Relaxed structures: V

Hydrostatic pressure was applied to V. The atoms and the lattice relaxed at each pressure.

V (Im-3m), at 3 GPa, relaxed in PBEsol (VASP):
{"group": "Im-3m", "cell": {"a": 2.945}, "sites": [["V", "2a", 0, 0, 0]]}

V (Im-3m), at 3 GPa, relaxed in r2SCAN (GPAW):
{"group": "Im-3m", "cell": {"a": 2.984}, "sites": [["V", "2a", 0, 0, 0]]}

V (Im-3m), at 3 GPa, relaxed in LDA (SIESTA):
{"group": "Im-3m", "cell": {"a": 2.921}, "sites": [["V", "2a", 0, 0, 0]]}

V (Im-3m), at 6 GPa, relaxed in PBEsol (VASP):
{"group": "Im-3m", "cell": {"a": 2.931}, "sites": [["V", "2a", 0, 0, 0]]}

V (Im-3m), at 6 GPa, relaxed in r2SCAN (GPAW):
{"group": "Im-3m", "cell": {"a": 2.969}, "sites": [["V", "2a", 0, 0, 0]]}

V (Im-3m), at 6 GPa, relaxed in LDA (SIESTA):
{"group": "Im-3m", "cell": {"a": 2.909}, "sites": [["V", "2a", 0, 0, 0]]}

V (Im-3m), at 12 GPa, relaxed in PBEsol (VASP):
{"group": "Im-3m", "cell": {"a": 2.906}, "sites": [["V", "2a", 0, 0, 0]]}

V (Im-3m), at 12 GPa, relaxed in LDA (Quantum ESPRESSO):
{"group": "Im-3m", "cell": {"a": 2.876}, "sites": [["V", "2a", 0, 0, 0]]}

V (Im-3m), at 12 GPa, relaxed in r2SCAN (GPAW):
{"group": "Im-3m", "cell": {"a": 2.942}, "sites": [["V", "2a", 0, 0, 0]]}
